Relaxed structures from a DFT study of interstitial Ru in LiTaO3 (R3c)

They can include metastable forms and reference structures, such as a clean host or a free molecule. Learned potentials proposed many of the starting structures, and made any amorphous part.

A periodic cell (Li16O48RuTa16, charge +6, net moment 2 μB), relaxed in DD-RSH-CAM:
81
Lattice="5.1374 -8.8982 0 -5.1374 -8.8982 0 -5.1374 -2.9661 -9.201" pbc="T T T"
Li -5.111 -20.682 -9.172
Ta -7.705 -10.395 -8.711
Ta -5.175 -14.959 -8.443
Ta -2.612 -10.313 -8.426
Ta -5.035 -5.909 -8.406
O -4.135 -19.572 -7.475
O -4.481 -13.378 -7.465
O -6.674 -11.626 -7.489
O -4.162 -16.185 -7.388
O -1.578 -15.127 -7.418
O -6.775 -15.04 -7.427
O -1.556 -11.637 -7.439
O -4.193 -10.554 -7.37
O -7.166 -8.964 -7.432
O -1.938 -8.832 -7.43
O -4.115 -7.263 -7.425
O -4.481 -4.444 -7.355
Li -5.192 -8.879 -7.178
Li -5.128 -17.878 -7.099
Li -7.681 -13.312 -7.095
Li -2.495 -13.392 -6.8
Ta -5.074 -12.038 -6.339
Li -7.798 -10.492 -6.331
Ta -2.5 -16.291 -6.236
Ta -0.104 -11.801 -6.211
Ta -2.575 -7.41 -6.204
O -3.129 -14.856 -5.156
O -1.002 -13.128 -5.174
O -3.541 -12.131 -5.184
O -0.601 -10.294 -5.161
O -6.087 -7.838 -5.156
O -3.208 -5.86 -5.163
O -6.182 -13.032 -5.139
O -3.534 -8.717 -5.102
O -0.936 -7.566 -5.135
O -3.434 -17.854 -5.043
O -6.074 -10.391 -5.022
O -3.428 -2.881 -5.041
Li -5.065 -14.766 -4.561
Li -0.06 -14.762 -4.622
Li -2.585 -10.476 -4.62
Ru 2.475 -10.335 -4.002
Ta -2.564 -13.349 -3.887
Ta -0.171 -8.764 -3.886
Ta -2.602 -4.574 -3.888
Ta -4.949 -8.808 -3.821
O -1.522 -14.64 -2.892
O -4.183 -13.599 -2.886
O 0.949 -13.542 -2.865
O -1.971 -11.818 -2.886
O -4.168 -10.229 -2.87
O 0.62 -7.383 -2.874
O -1.551 -5.697 -2.867
O -1.693 -18.071 -2.835
O 1.048 -10.199 -2.839
O -1.643 -9.111 -2.833
O -4.473 -7.359 -2.82
O -2.007 -2.807 -2.842
Li -2.608 -16.262 -2.327
Li -5.076 -11.89 -2.311
Li -0.04 -11.915 -2.33
Li -2.527 -7.376 -2.315
Ta -0.067 -14.82 -1.559
Ta -2.54 -10.457 -1.557
Ta 0.041 -5.862 -1.566
Ta 2.598 -10.388 -1.206
O -1.041 -16.103 -0.551
O -0.937 -10.655 -0.562
O -3.207 -8.892 -0.61
O -1.013 -7.223 -0.649
O -3.52 -6.136 -0.598
O -0.583 -4.379 -0.562
O -0.642 -13.307 -0.547
O -3.572 -11.693 -0.527
O 1.618 -6.155 -0.53
O 1.61 -11.742 -0.447
O 1.887 -8.863 -0.45
O -0.906 -1.631 -0.399
Li -0.071 -8.911 -0.158
Li -2.592 -13.363 -0.064
Li -2.503 -4.504 -0.046

A periodic cell (Li16O48RuTa16, charge +5, net moment 3 μB), relaxed in DD-RSH-CAM:
81
Lattice="5.1374 -8.8982 0 -5.1374 -8.8982 0 -5.1374 -2.9661 -9.201" pbc="T T T"
Ta -7.617 -10.337 -8.538
Ta -2.644 -10.309 -8.536
Ta -5.154 -6.019 -8.539
Ta -5.139 -14.82 -8.334
O -4.23 -19.395 -7.572
O -1.626 -11.741 -7.57
O -4.417 -4.42 -7.57
O -1.572 -15.04 -7.473
O -6.727 -11.621 -7.472
O -4.215 -10.601 -7.509
O -1.973 -8.892 -7.479
O -7.078 -8.827 -7.51
O -4.115 -7.232 -7.508
O -4.105 -16.102 -7.424
O -6.765 -15.069 -7.427
O -4.539 -13.281 -7.429
Li -5.16 -17.684 -6.987
Li -7.609 -13.366 -6.989
Li -2.641 -13.407 -6.994
Li -5.136 -8.888 -6.84
Ta 0.003 -11.855 -6.694
Ta -2.517 -16.373 -6.182
Ta -5.107 -11.777 -6.18
Ta -2.652 -7.416 -6.181
O -3.571 -17.6 -5.157
O -3.136 -14.753 -5.215
O -6.192 -13.121 -5.213
O -5.742 -10.305 -5.187
O -3.599 -8.702 -5.183
O -0.943 -7.683 -5.212
O -6.066 -7.645 -5.181
O -3.188 -5.884 -5.16
O -0.887 -13.052 -5.137
O -3.519 -12.071 -5.149
O -0.599 -10.485 -5.134
O -3.656 -3.117 -5.137
Li -5.136 -14.819 -4.872
Li -7.629 -10.321 -4.598
Li -2.652 -10.331 -4.596
Li -5.127 -6.01 -4.601
Ta -2.68 -13.442 -3.911
Ru -0.002 -11.85 -3.945
Ta -0.034 -8.738 -3.908
Ta -2.425 -4.481 -3.91
Ta -5.139 -8.885 -3.848
O 0.83 -13.304 -2.973
O -1.672 -11.843 -2.97
O 0.841 -10.408 -2.966
O -1.639 -18.067 -2.893
O -1.565 -14.59 -2.892
O -4.217 -13.54 -2.878
O -4.071 -10.162 -2.891
O -1.589 -9.128 -2.895
O 0.651 -7.355 -2.881
O -4.559 -7.316 -2.899
O -1.569 -5.762 -2.879
O -1.985 -2.933 -2.902
Li -2.53 -16.357 -2.322
Li -5.106 -11.792 -2.332
Li -2.636 -7.406 -2.327
Li 0.01 -11.844 -1.61
Ta 0 -5.922 -1.577
Ta -0.047 -14.822 -1.535
Ta 2.595 -10.411 -1.534
Ta -2.546 -10.33 -1.535
O -3.574 -11.674 -0.659
O 1.943 -8.843 -0.664
O -3.504 -6.141 -0.657
O -1.029 -16.108 -0.614
Li -5.135 -8.887 -0.581
O -3.168 -8.835 -0.61
O -0.984 -7.229 -0.596
O 1.622 -6.118 -0.592
O -0.641 -4.414 -0.597
O -0.938 -1.716 -0.607
O -0.578 -13.291 -0.532
O 1.545 -11.637 -0.527
O -0.957 -10.625 -0.526
Li -2.526 -13.281 -0.014
Li 2.501 -13.329 -0.013
Li 0.031 -8.948 -0.012

A periodic cell (Li16O48RuTa16, charge +4, net moment 2 μB), relaxed in DD-RSH-CAM:
81
Lattice="5.1374 -8.8982 0 -5.1374 -8.8982 0 -5.1374 -2.9661 -9.201" pbc="T T T"
Ta -7.632 -10.348 -8.532
Ta -2.629 -10.315 -8.529
Ta -5.157 -6.004 -8.532
Ta -5.139 -14.821 -8.358
O -4.225 -19.42 -7.559
O -1.608 -11.724 -7.557
O -4.441 -4.412 -7.558
O -1.585 -15.038 -7.482
O -4.538 -13.281 -7.45
O -6.723 -11.632 -7.481
O -4.207 -10.604 -7.511
O -1.965 -8.882 -7.486
O -7.088 -8.832 -7.512
O -4.116 -7.223 -7.507
O -4.109 -16.104 -7.443
O -6.766 -15.066 -7.448
Li -5.151 -17.702 -6.959
Li -7.626 -13.368 -6.968
Li -2.634 -13.391 -6.972
Li -5.137 -8.889 -6.851
Ta 0.003 -11.857 -6.614
Ta -2.526 -16.359 -6.18
Ta -5.117 -11.793 -6.179
Ta -2.634 -7.417 -6.179
O -3.575 -17.59 -5.172
O -3.149 -14.757 -5.214
O -6.183 -13.13 -5.211
O -3.526 -12.08 -5.167
O -5.745 -10.307 -5.196
O -3.596 -8.704 -5.191
O -0.941 -7.67 -5.208
O -6.067 -7.642 -5.19
O -3.177 -5.885 -5.176
O -0.927 -13.094 -5.148
O -0.614 -10.427 -5.144
O -3.599 -3.131 -5.146
Li -5.138 -14.82 -4.822
Li -7.642 -10.321 -4.596
Li -2.646 -10.345 -4.592
Li -5.119 -5.998 -4.598
Ru -0.004 -11.85 -3.98
Ta -2.666 -13.427 -3.9
Ta -5.139 -8.886 -3.856
Ta -0.03 -8.76 -3.894
Ta -2.447 -4.475 -3.897
O 0.854 -13.37 -2.978
O -1.746 -11.827 -2.981
O 0.886 -10.354 -2.969
O -1.638 -18.057 -2.903
O -1.576 -14.602 -2.887
O -4.22 -13.539 -2.876
O -4.08 -10.166 -2.9
O -1.596 -9.109 -2.888
O 0.653 -7.352 -2.878
O -4.553 -7.323 -2.909
O -1.568 -5.764 -2.876
O -1.966 -2.936 -2.896
Li -2.528 -16.348 -2.31
Li -5.114 -11.797 -2.319
Li -2.629 -7.411 -2.314
Li 0.021 -11.841 -1.677
Ta -0.033 -14.812 -1.556
Ta 2.581 -10.403 -1.554
Ta -2.544 -10.349 -1.555
Ta 0.001 -5.923 -1.573
O -3.578 -11.671 -0.653
O 1.95 -8.839 -0.658
O -3.505 -6.146 -0.653
O -1.025 -16.099 -0.62
O -0.58 -13.285 -0.553
O -3.164 -8.843 -0.616
O -0.988 -7.225 -0.591
O 1.622 -6.121 -0.587
O -0.636 -4.411 -0.594
O -0.946 -1.715 -0.613
O 1.545 -11.641 -0.545
O -0.951 -10.624 -0.547
Li -5.135 -8.886 -0.477
Li -2.531 -13.288 -0.013
Li 2.511 -13.331 -0.01
Li 0.027 -8.942 -0.006

A periodic cell (Li16O48RuTa16, charge +3, net moment 1 μB), relaxed in DD-RSH-CAM:
81
Lattice="5.1374 -8.8982 0 -5.1374 -8.8982 0 -5.1374 -2.9661 -9.201" pbc="T T T"
Li -7.673 -16.28 -9.199
Li -5.12 -11.909 -9.2
Ta -7.653 -10.369 -8.527
Ta -2.623 -10.333 -8.525
Ta -5.161 -6.012 -8.535
Ta -5.139 -14.833 -8.364
O -4.222 -19.464 -7.568
O -1.598 -11.722 -7.567
O -4.456 -4.427 -7.573
O -4.117 -16.127 -7.457
O -6.772 -15.068 -7.462
O -1.599 -15.062 -7.501
O -4.529 -13.294 -7.461
O -6.712 -11.65 -7.496
O -4.205 -10.614 -7.515
O -7.094 -8.85 -7.518
O -1.968 -8.878 -7.503
O -4.119 -7.231 -7.515
Li -5.149 -17.745 -6.935
Li -7.647 -13.377 -6.93
Li -2.623 -13.392 -6.944
Li -5.135 -8.901 -6.85
Ta -0.004 -11.894 -6.552
Ta -2.538 -16.366 -6.18
Ta -5.127 -11.819 -6.177
Ta -2.618 -7.423 -6.175
O -3.578 -17.608 -5.188
O -3.16 -14.777 -5.221
O -6.181 -13.138 -5.211
O -0.957 -13.15 -5.201
O -3.522 -12.088 -5.182
O -0.625 -10.4 -5.188
O -5.743 -10.319 -5.203
O -3.596 -8.71 -5.201
O -6.072 -7.655 -5.199
O -0.949 -7.674 -5.208
O -3.183 -5.885 -5.197
O -3.568 -3.137 -5.179
Li -5.148 -14.838 -4.687
Li -2.638 -10.355 -4.611
Li -7.649 -10.339 -4.593
Li -5.127 -5.989 -4.623
Ru -0.018 -11.845 -3.986
Ta -2.639 -13.426 -3.915
Ta -5.137 -8.896 -3.856
Ta -0.031 -8.822 -3.895
Ta -2.489 -4.462 -3.897
O 0.862 -13.421 -2.963
O -1.785 -11.835 -2.962
O -1.632 -18.054 -2.906
O -1.575 -14.621 -2.897
O -4.213 -13.566 -2.905
O 0.943 -10.302 -2.942
O -4.088 -10.184 -2.911
O -1.607 -9.127 -2.897
O 0.629 -7.362 -2.908
O -4.542 -7.339 -2.916
O -1.571 -5.758 -2.897
O -1.962 -2.938 -2.902
Li -2.542 -16.346 -2.311
Li -5.124 -11.825 -2.318
Li -2.614 -7.424 -2.312
Li 0.01 -11.861 -1.693
Ta -0.024 -14.821 -1.57
Ta -2.55 -10.378 -1.565
Ta 2.567 -10.402 -1.564
Ta -0.004 -5.942 -1.589
O -3.58 -11.692 -0.658
O 1.948 -8.845 -0.656
O -3.506 -6.159 -0.652
O -1.025 -16.106 -0.626
O -0.582 -13.297 -0.561
O 1.544 -11.652 -0.553
O -0.951 -10.636 -0.556
O -3.164 -8.859 -0.624
O -1 -7.234 -0.608
O 1.617 -6.142 -0.604
O -0.632 -4.42 -0.615
O -0.947 -1.728 -0.62
Li -5.138 -8.898 -0.35
Li 2.517 -13.344 -0.005

A periodic cell (Li16O48RuTa16, charge +2), relaxed in DD-RSH-CAM:
81
Lattice="5.1374 -8.8982 0 -5.1374 -8.8982 0 -5.1374 -2.9661 -9.201" pbc="T T T"
Li -7.688 -16.295 -9.198
Li -5.127 -11.892 -9.197
Ta -7.647 -10.366 -8.52
Ta -2.62 -10.336 -8.519
Ta -5.158 -6.003 -8.524
Ta -5.142 -14.832 -8.371
O -4.21 -19.464 -7.573
O -1.593 -11.705 -7.567
O -4.48 -4.423 -7.57
O -4.128 -16.132 -7.459
O -6.774 -15.053 -7.462
O -1.614 -15.075 -7.511
O -4.514 -13.299 -7.467
O -6.69 -11.654 -7.51
O -4.203 -10.614 -7.514
O -1.976 -8.859 -7.517
O -7.093 -8.849 -7.517
O -4.121 -7.23 -7.513
Li -5.153 -17.755 -6.927
Li -7.667 -13.358 -6.918
Li -2.599 -13.381 -6.926
Li -5.138 -8.902 -6.852
Ta 0.002 -11.87 -6.497
Ta -2.552 -16.351 -6.166
Ta -5.123 -11.837 -6.165
Ta -2.608 -7.417 -6.166
O -3.584 -17.621 -5.197
O -3.161 -14.785 -5.216
O -0.968 -13.195 -5.231
O -6.162 -13.144 -5.212
O -3.503 -12.088 -5.192
O -0.675 -10.356 -5.235
O -5.736 -10.325 -5.202
O -3.599 -8.704 -5.198
O -6.077 -7.661 -5.197
O -0.953 -7.66 -5.21
O -3.194 -5.88 -5.201
O -3.496 -3.133 -5.235
Li -5.139 -14.833 -4.643
Li -2.634 -10.353 -4.613
Li -7.648 -10.342 -4.606
Li -5.129 -5.999 -4.617
Ru 0 -11.86 -4.005
Ta -2.571 -13.394 -3.908
Ta -5.142 -8.899 -3.851
Ta -0.043 -8.883 -3.91
Ta -2.538 -4.425 -3.906
O -1.637 -18.045 -2.904
O -1.559 -14.633 -2.899
O -4.18 -13.579 -2.92
O 0.875 -13.484 -2.932
O -1.841 -11.81 -2.933
O 0.968 -10.291 -2.931
O -4.104 -10.189 -2.904
O -1.622 -9.13 -2.901
O -4.534 -7.352 -2.909
O 0.601 -7.383 -2.926
O -1.567 -5.725 -2.918
O -1.959 -2.924 -2.907
Li -5.125 -11.849 -2.317
Li -2.594 -7.409 -2.317
Li 2.572 -7.439 -2.314
Li -0.012 -11.869 -1.715
Ta -0.015 -14.827 -1.561
Ta -2.558 -10.381 -1.562
Ta 2.563 -10.398 -1.561
Ta -0.001 -5.939 -1.625
O -1.024 -16.115 -0.62
O -0.592 -13.3 -0.562
O -3.581 -11.69 -0.645
O 1.539 -11.661 -0.562
O -0.949 -10.633 -0.56
O -3.169 -8.854 -0.621
O 1.941 -8.85 -0.648
O -1.01 -7.223 -0.625
O -3.502 -6.153 -0.643
O 1.617 -6.161 -0.623
O -0.613 -4.413 -0.63
O -0.95 -1.726 -0.615
Li -5.138 -8.9 -0.263
Li 2.538 -13.346 -0.002

A periodic cell (Li16O48RuTa16, charge +1, net moment 1 μB), relaxed in DD-RSH-CAM:
81
Lattice="5.1374 -8.8982 0 -5.1374 -8.8982 0 -5.1374 -2.9661 -9.201" pbc="T T T"
Ru -5.171 -8.855 -8.597
Ta -5.21 -5.964 -8.575
Ta -5.157 -14.849 -8.458
Ta -7.692 -10.427 -8.524
Ta -2.584 -10.357 -8.509
O -4.569 -4.432 -7.554
O -4.173 -19.519 -7.534
O -4.134 -16.14 -7.508
O -6.795 -15.08 -7.52
O -1.653 -15.078 -7.545
O -4.545 -13.336 -7.486
O -6.688 -11.672 -7.504
O -1.555 -11.658 -7.54
O -4.161 -10.688 -7.452
O -1.979 -8.853 -7.52
O -7.03 -8.836 -7.537
O -4.176 -7.285 -7.528
Li -2.585 -13.346 -6.944
Li -0.009 -8.916 -6.913
Li -2.607 -4.478 -6.938
Ta -0.012 -11.89 -6.27
Li -5.144 -8.949 -6.321
Ta -2.572 -16.319 -6.179
Ta -5.145 -11.893 -6.153
Ta -2.593 -7.427 -6.175
O -0.607 -10.349 -5.25
O -3.219 -5.891 -5.25
O -3.524 -3.212 -5.255
O -3.589 -17.618 -5.24
O -3.17 -14.793 -5.231
O -6.164 -13.188 -5.206
O -1.015 -13.164 -5.238
O -3.51 -12.104 -5.205
O -5.74 -10.354 -5.166
O -3.609 -8.706 -5.178
O -6.092 -7.678 -5.184
O -0.969 -7.658 -5.232
Li -5.137 -14.858 -4.807
Li -2.581 -10.385 -4.641
Li 2.558 -10.39 -4.606
Li -5.141 -5.962 -4.615
Ta -2.51 -13.343 -3.922
Ta -0.033 -8.952 -3.924
Ta -2.633 -4.408 -3.93
Ta -5.159 -8.907 -3.779
O -4.196 -13.549 -2.978
O 0.6 -7.371 -2.976
O -1.626 -5.77 -2.96
O -2.016 -2.892 -2.961
O -1.658 -17.999 -2.88
O -1.554 -14.642 -2.916
O 0.919 -13.58 -2.922
O -1.95 -11.827 -2.915
O -4.155 -10.211 -2.863
O 0.991 -10.184 -2.915
O -1.641 -9.153 -2.931
O -4.513 -7.378 -2.882
Li -0.058 -2.955 -2.356
Li -0.001 -11.871 -2.26
Li -2.595 -7.451 -2.347
Li 2.544 -7.406 -2.297
Ta -0.038 -5.882 -1.854
Ta 0.004 -14.829 -1.569
Ta -2.565 -10.418 -1.577
Ta 2.528 -10.37 -1.571
O -0.745 -4.228 -0.854
O 1.64 -6.112 -0.651
O -1.02 -16.119 -0.612
O -0.611 -13.304 -0.614
O -3.58 -11.696 -0.606
O 1.526 -11.661 -0.609
O -0.953 -10.627 -0.6
O -3.173 -8.864 -0.62
O 1.912 -8.834 -0.625
O -0.983 -7.278 -0.641
O -3.504 -6.159 -0.607
O -0.976 -1.651 -0.607
Li 2.509 -13.308 -0.057
Li -2.521 -13.327 -0.016
Li -0.006 -8.961 -0.019
Li 5.123 -8.902 -0.019

A periodic cell (Li16O48RuTa16), relaxed in DD-RSH-CAM:
81
Lattice="5.1374 -8.8982 0 -5.1374 -8.8982 0 -5.1374 -2.9661 -9.201" pbc="T T T"
Li -7.702 -7.449 -9.167
Ta -2.798 -10.407 -8.651
Ta -5.1 -14.834 -8.496
Ta -7.754 -10.391 -8.477
Ta -5.131 -5.948 -8.467
O -4.678 -10.606 -8.059
O -1.609 -11.8 -7.564
O -4.273 -19.491 -7.538
O -4.114 -16.116 -7.502
O -6.735 -15.111 -7.528
O -1.614 -15.084 -7.514
O -4.48 -13.316 -7.523
O -6.81 -11.686 -7.506
O -7.144 -8.85 -7.527
O -1.901 -8.921 -7.52
O -4.116 -7.267 -7.509
O -4.52 -4.434 -7.503
Li -5.23 -8.886 -7.051
Li -5.099 -17.767 -7.017
Li -2.567 -13.453 -6.905
Li -7.68 -13.328 -6.897
Ta -5.024 -11.714 -6.4
Ru -2.537 -10.495 -6.283
Ta -2.553 -16.311 -6.158
Ta -0.077 -11.871 -6.225
Ta -2.515 -7.436 -6.214
O -6.134 -13.055 -5.277
O -5.692 -10.273 -5.324
O -3.146 -5.931 -5.258
O -3.536 -3.217 -5.254
O -3.528 -17.581 -5.161
O -3.181 -14.766 -5.238
O -1.013 -13.172 -5.209
O -3.437 -12.057 -5.243
O -3.477 -8.847 -5.223
O -0.918 -7.662 -5.206
O -6.04 -7.631 -5.226
O -0.462 -10.346 -5.083
Li -5.154 -14.723 -4.691
Li -7.685 -10.397 -4.694
Li -5.096 -5.905 -4.579
Li -2.543 -10.331 -4.018
Ta -2.524 -4.403 -4.021
Ta -2.573 -13.339 -3.881
Ta -5.132 -8.916 -3.903
Ta 0.029 -8.886 -3.847
O 0.977 -13.615 -2.971
O -4.212 -13.543 -2.958
O -4.512 -7.387 -2.956
O -1.516 -5.721 -3.02
O -1.938 -2.914 -2.951
O -1.591 -18.063 -2.945
O -1.56 -14.629 -2.949
O -1.972 -11.808 -2.887
O -4.102 -10.19 -2.891
O 1.029 -10.191 -2.872
O 0.66 -7.367 -2.87
O -1.599 -9.134 -2.848
Li -2.517 -16.314 -2.357
Li 0.013 -11.905 -2.403
Li -5.126 -11.857 -2.325
Li -2.553 -7.372 -2.332
Ta -0.085 -5.904 -1.653
Ta -0.002 -14.822 -1.614
Ta 2.598 -10.458 -1.616
Ta -2.584 -10.38 -1.481
O -1.185 -7.175 -0.766
O -1.1 -16.09 -0.69
O -0.599 -13.272 -0.654
O 1.942 -8.901 -0.688
O -3.559 -11.712 -0.576
O 1.583 -11.707 -0.611
O -0.949 -10.579 -0.561
O -3.259 -8.876 -0.58
O -3.578 -6.157 -0.595
O 1.571 -6.075 -0.643
O -0.631 -4.39 -0.632
O -0.922 -1.727 -0.617
Li -0.076 -8.829 -0.274
Li -2.54 -13.357 -0.043
Li 5.042 -8.842 -0.018

A periodic cell (Li16O48RuTa16, charge +1, net moment 1 μB), relaxed in DD-RSH-CAM:
81
Lattice="5.1374 -8.8982 0 -5.1374 -8.8982 0 -5.1374 -2.9661 -9.201" pbc="T T T"
Ta -7.635 -10.372 -8.516
Ta -2.616 -10.339 -8.523
Ta -5.157 -5.975 -8.513
Ta -5.145 -14.835 -8.368
O -4.183 -19.476 -7.564
O -1.606 -11.7 -7.556
O -2.003 -8.821 -7.552
O -4.526 -4.394 -7.571
O -4.143 -16.142 -7.451
O -1.627 -15.082 -7.522
O -6.78 -15.024 -7.465
O -4.497 -13.308 -7.469
O -6.679 -11.67 -7.506
O -4.2 -10.604 -7.514
O -7.07 -8.861 -7.508
O -4.14 -7.212 -7.504
Li -2.573 -13.375 -6.931
Li -5.123 -8.895 -6.857
Li -0.047 -8.884 -6.946
Li -2.584 -4.43 -6.905
Ta -0.024 -11.806 -6.437
Ta -2.555 -16.347 -6.169
Ta -5.12 -11.86 -6.163
Ta -2.593 -7.399 -6.164
O -0.737 -10.163 -5.441
O -3.563 -17.632 -5.195
O -3.16 -14.8 -5.206
O -0.969 -13.208 -5.234
O -6.14 -13.143 -5.197
O -3.488 -12.085 -5.199
O -5.73 -10.337 -5.203
O -3.596 -8.688 -5.2
O -6.082 -7.658 -5.19
O -0.964 -7.582 -5.197
O -3.215 -5.868 -5.211
O -3.49 -3.141 -5.239
Li -2.619 -10.336 -4.662
Li -5.13 -14.828 -4.592
Li -7.643 -10.358 -4.622
Li -5.131 -5.995 -4.621
Ru -0.032 -11.82 -3.986
Ta -0.058 -8.928 -3.965
Ta -2.537 -13.385 -3.917
Ta -2.572 -4.422 -3.902
Ta -5.142 -8.911 -3.85
O -1.644 -18.039 -2.911
O -1.537 -14.631 -2.894
O -4.159 -13.588 -2.927
O -1.876 -11.804 -2.919
O 0.962 -10.259 -2.914
O -4.121 -10.203 -2.898
O -1.636 -9.145 -2.934
O -4.53 -7.397 -2.881
O 0.58 -7.398 -2.942
O -1.542 -5.722 -2.93
O -1.968 -2.918 -2.91
O 0.989 -13.636 -2.836
Li -2.564 -7.409 -2.329
Li 2.538 -7.436 -2.322
Li 0.004 -2.981 -2.299
Li 0.019 -11.899 -1.718
Ta 0.002 -5.949 -1.657
Ta -2.563 -10.382 -1.568
Ta 2.56 -10.388 -1.567
Ta 0.007 -14.854 -1.546
O -1.008 -16.143 -0.594
O -3.573 -11.687 -0.631
O 1.545 -11.663 -0.56
O -0.944 -10.637 -0.568
O -3.156 -8.861 -0.617
O 1.93 -8.851 -0.644
O -1 -7.23 -0.628
O -3.493 -6.167 -0.597
O 1.629 -6.175 -0.65
O -0.594 -4.413 -0.638
O -0.959 -1.722 -0.623
O -0.586 -13.317 -0.55
Li -5.129 -8.924 -0.187
Li 0.001 -8.92 -0.014
Li 2.573 -4.46 0
Li -2.564 -4.443 -0.016
